Relaxed structures: Ba3SrTa2O9

In Ba3SrTa2O9, every Sr atom was replaced by Ca, Sn or Pb. Each began in the structure of Ba3SrTa2O9, and the atoms and the lattice relaxed within its symmetry.

Ba3CaTa2O9 (P-3m1), relaxed in PBEsol (VASP):
{"group": "P-3m1", "cell": {"a": 5.894, "c": 7.28}, "sites": [["Ba", "1a", 0, 0, 0], ["Ba", "2d", "1/3", "2/3", 0.6665], ["Ca", "1b", 0, 0, 0.5], ["O", "3e", 0, 0.5, 0], ["O", "6i", 0.1765, 0.3531, 0.3136], ["Ta", "2d", "1/3", "2/3", 0.1677]]}
